Relaxed structures: GaAl5P5As

Biaxial strain was applied to GaAl5P5As in the (0001) plane. Positive strain is tensile. Indices refer to the conventional cell of the ordered crystal (P3m1). The atoms and the rest of the lattice relaxed, so that the only stress is the imposed one.

GaAl5P5As (P3m1), relaxed in PBEsol (VASP):
{"group": "P3m1", "cell": {"a": 3.89, "c": 19.053}, "sites": [["Al", "1a", 0, 0, 0.4992], ["Al", "1b", "1/3", "2/3", 0.1688], ["Al", "1b", "1/3", "2/3", 0.6644], ["Al", "1c", "2/3", "1/3", 0.3339], ["Al", "1c", "2/3", "1/3", 0.8296], ["As", "1a", 0, 0, 0.8759], ["Ga", "1a", 0, 0, 0.0042], ["P", "1a", 0, 0, 0.3748], ["P", "1b", "1/3", "2/3", 0.0445], ["P", "1b", "1/3", "2/3", 0.54], ["P", "1c", "2/3", "1/3", 0.2095], ["P", "1c", "2/3", "1/3", 0.7053]]}

GaAl5P5As (P3m1), -1.2% biaxial strain in the (0001) plane, relaxed in HSE06 (VASP):
{"group": "P3m1", "cell": {"a": 3.844, "c": 19.183}, "sites": [["Al", "1a", 0, 0, 0.4988], ["Al", "1b", "1/3", "2/3", 0.1684], ["Al", "1b", "1/3", "2/3", 0.664], ["Al", "1c", "2/3", "1/3", 0.3336], ["Al", "1c", "2/3", "1/3", 0.8291], ["As", "1a", 0, 0, 0.876], ["Ga", "1a", 0, 0, 0.0036], ["P", "1a", 0, 0, 0.3753], ["P", "1b", "1/3", "2/3", 0.0451], ["P", "1b", "1/3", "2/3", 0.5405], ["P", "1c", "2/3", "1/3", 0.2101], ["P", "1c", "2/3", "1/3", 0.7057]]}

GaAl5P5As (P3m1), -1.2% biaxial strain in the (0001) plane, relaxed in PBEsol (VASP):
{"group": "P3m1", "cell": {"a": 3.843, "c": 19.18}, "sites": [["Al", "1a", 0, 0, 0.4987], ["Al", "1b", "1/3", "2/3", 0.1682], ["Al", "1b", "1/3", "2/3", 0.664], ["Al", "1c", "2/3", "1/3", 0.3334], ["Al", "1c", "2/3", "1/3", 0.8292], ["As", "1a", 0, 0, 0.8765], ["Ga", "1a", 0, 0, 0.0038], ["P", "1a", 0, 0, 0.3752], ["P", "1b", "1/3", "2/3", 0.0448], ["P", "1b", "1/3", "2/3", 0.5405], ["P", "1c", "2/3", "1/3", 0.2099], ["P", "1c", "2/3", "1/3", 0.7058]]}

GaAl5P5As (P3m1), -1.2% biaxial strain in the (0001) plane, relaxed in r2SCAN (VASP):
{"group": "P3m1", "cell": {"a": 3.845, "c": 19.173}, "sites": [["Al", "1a", 0, 0, 0.4988], ["Al", "1b", "1/3", "2/3", 0.1683], ["Al", "1b", "1/3", "2/3", 0.6641], ["Al", "1c", "2/3", "1/3", 0.3335], ["Al", "1c", "2/3", "1/3", 0.8293], ["As", "1a", 0, 0, 0.876], ["Ga", "1a", 0, 0, 0.0035], ["P", "1a", 0, 0, 0.3752], ["P", "1b", "1/3", "2/3", 0.045], ["P", "1b", "1/3", "2/3", 0.5405], ["P", "1c", "2/3", "1/3", 0.2099], ["P", "1c", "2/3", "1/3", 0.7058]]}

GaAl5P5As (P3m1), -2.4% biaxial strain in the (0001) plane, relaxed in HSE06 (VASP):
{"group": "P3m1", "cell": {"a": 3.798, "c": 19.326}, "sites": [["Al", "1a", 0, 0, 0.4983], ["Al", "1b", "1/3", "2/3", 0.1679], ["Al", "1b", "1/3", "2/3", 0.6635], ["Al", "1c", "2/3", "1/3", 0.3331], ["Al", "1c", "2/3", "1/3", 0.8286], ["As", "1a", 0, 0, 0.8766], ["Ga", "1a", 0, 0, 0.0031], ["P", "1a", 0, 0, 0.3758], ["P", "1b", "1/3", "2/3", 0.0455], ["P", "1b", "1/3", "2/3", 0.541], ["P", "1c", "2/3", "1/3", 0.2106], ["P", "1c", "2/3", "1/3", 0.7062]]}

GaAl5P5As (P3m1), -2.4% biaxial strain in the (0001) plane, relaxed in PBEsol (VASP):
{"group": "P3m1", "cell": {"a": 3.796, "c": 19.311}, "sites": [["Al", "1a", 0, 0, 0.4982], ["Al", "1b", "1/3", "2/3", 0.1676], ["Al", "1b", "1/3", "2/3", 0.6635], ["Al", "1c", "2/3", "1/3", 0.3328], ["Al", "1c", "2/3", "1/3", 0.8288], ["As", "1a", 0, 0, 0.8772], ["Ga", "1a", 0, 0, 0.0033], ["P", "1a", 0, 0, 0.3757], ["P", "1b", "1/3", "2/3", 0.0452], ["P", "1b", "1/3", "2/3", 0.541], ["P", "1c", "2/3", "1/3", 0.2104], ["P", "1c", "2/3", "1/3", 0.7064]]}

GaAl5P5As (P3m1), -2.4% biaxial strain in the (0001) plane, relaxed in r2SCAN (VASP):
{"group": "P3m1", "cell": {"a": 3.798, "c": 19.294}, "sites": [["Al", "1a", 0, 0, 0.4984], ["Al", "1b", "1/3", "2/3", 0.1677], ["Al", "1b", "1/3", "2/3", 0.6637], ["Al", "1c", "2/3", "1/3", 0.333], ["Al", "1c", "2/3", "1/3", 0.8289], ["As", "1a", 0, 0, 0.8766], ["Ga", "1a", 0, 0, 0.003], ["P", "1a", 0, 0, 0.3757], ["P", "1b", "1/3", "2/3", 0.0452], ["P", "1b", "1/3", "2/3", 0.5411], ["P", "1c", "2/3", "1/3", 0.2104], ["P", "1c", "2/3", "1/3", 0.7063]]}

GaAl5P5As (P3m1), -3.6% biaxial strain in the (0001) plane, relaxed in HSE06 (VASP):
{"group": "P3m1", "cell": {"a": 3.751, "c": 19.437}, "sites": [["Al", "1a", 0, 0, 0.4978], ["Al", "1b", "1/3", "2/3", 0.1673], ["Al", "1b", "1/3", "2/3", 0.6631], ["Al", "1c", "2/3", "1/3", 0.3326], ["Al", "1c", "2/3", "1/3", 0.8282], ["As", "1a", 0, 0, 0.8772], ["Ga", "1a", 0, 0, 0.0026], ["P", "1a", 0, 0, 0.3762], ["P", "1b", "1/3", "2/3", 0.0458], ["P", "1b", "1/3", "2/3", 0.5415], ["P", "1c", "2/3", "1/3", 0.211], ["P", "1c", "2/3", "1/3", 0.7067]]}

GaAl5P5As (P3m1), -3.6% biaxial strain in the (0001) plane, relaxed in PBEsol (VASP):
{"group": "P3m1", "cell": {"a": 3.75, "c": 19.446}, "sites": [["Al", "1a", 0, 0, 0.4977], ["Al", "1b", "1/3", "2/3", 0.1669], ["Al", "1b", "1/3", "2/3", 0.6631], ["Al", "1c", "2/3", "1/3", 0.3323], ["Al", "1c", "2/3", "1/3", 0.8283], ["As", "1a", 0, 0, 0.8778], ["Ga", "1a", 0, 0, 0.0028], ["P", "1a", 0, 0, 0.3762], ["P", "1b", "1/3", "2/3", 0.0455], ["P", "1b", "1/3", "2/3", 0.5416], ["P", "1c", "2/3", "1/3", 0.2108], ["P", "1c", "2/3", "1/3", 0.707]]}

GaAl5P5As (P3m1), -3.6% biaxial strain in the (0001) plane, relaxed in r2SCAN (VASP):
{"group": "P3m1", "cell": {"a": 3.751, "c": 19.417}, "sites": [["Al", "1a", 0, 0, 0.4979], ["Al", "1b", "1/3", "2/3", 0.1672], ["Al", "1b", "1/3", "2/3", 0.6632], ["Al", "1c", "2/3", "1/3", 0.3325], ["Al", "1c", "2/3", "1/3", 0.8284], ["As", "1a", 0, 0, 0.8772], ["Ga", "1a", 0, 0, 0.0025], ["P", "1a", 0, 0, 0.3762], ["P", "1b", "1/3", "2/3", 0.0456], ["P", "1b", "1/3", "2/3", 0.5416], ["P", "1c", "2/3", "1/3", 0.2108], ["P", "1c", "2/3", "1/3", 0.7069]]}

GaAl5P5As (P3m1), -3.6% biaxial strain in the (0001) plane, other dimensions held, relaxed in HSE06 (VASP):
{"group": "P3m1", "cell": {"a": 3.751, "c": 19.061}, "sites": [["Al", "1a", 0, 0, 0.4982], ["Al", "1b", "1/3", "2/3", 0.1678], ["Al", "1b", "1/3", "2/3", 0.6635], ["Al", "1c", "2/3", "1/3", 0.333], ["Al", "1c", "2/3", "1/3", 0.8286], ["As", "1a", 0, 0, 0.8768], ["Ga", "1a", 0, 0, 0.0031], ["P", "1a", 0, 0, 0.3758], ["P", "1b", "1/3", "2/3", 0.0454], ["P", "1b", "1/3", "2/3", 0.5411], ["P", "1c", "2/3", "1/3", 0.2105], ["P", "1c", "2/3", "1/3", 0.7063]]}

GaAl5P5As (P3m1), -3.6% biaxial strain in the (0001) plane, other dimensions held, relaxed in PBEsol (VASP):
{"group": "P3m1", "cell": {"a": 3.75, "c": 19.053}, "sites": [["Al", "1a", 0, 0, 0.4981], ["Al", "1b", "1/3", "2/3", 0.1674], ["Al", "1b", "1/3", "2/3", 0.6635], ["Al", "1c", "2/3", "1/3", 0.3328], ["Al", "1c", "2/3", "1/3", 0.8287], ["As", "1a", 0, 0, 0.8774], ["Ga", "1a", 0, 0, 0.0033], ["P", "1a", 0, 0, 0.3757], ["P", "1b", "1/3", "2/3", 0.0451], ["P", "1b", "1/3", "2/3", 0.5411], ["P", "1c", "2/3", "1/3", 0.2104], ["P", "1c", "2/3", "1/3", 0.7064]]}

GaAl5P5As (P3m1), -3.6% biaxial strain in the (0001) plane, other dimensions held, relaxed in r2SCAN (VASP):
{"group": "P3m1", "cell": {"a": 3.751, "c": 19.06}, "sites": [["Al", "1a", 0, 0, 0.4983], ["Al", "1b", "1/3", "2/3", 0.1676], ["Al", "1b", "1/3", "2/3", 0.6636], ["Al", "1c", "2/3", "1/3", 0.3329], ["Al", "1c", "2/3", "1/3", 0.8288], ["As", "1a", 0, 0, 0.8769], ["Ga", "1a", 0, 0, 0.0029], ["P", "1a", 0, 0, 0.3758], ["P", "1b", "1/3", "2/3", 0.0452], ["P", "1b", "1/3", "2/3", 0.5412], ["P", "1c", "2/3", "1/3", 0.2104], ["P", "1c", "2/3", "1/3", 0.7064]]}
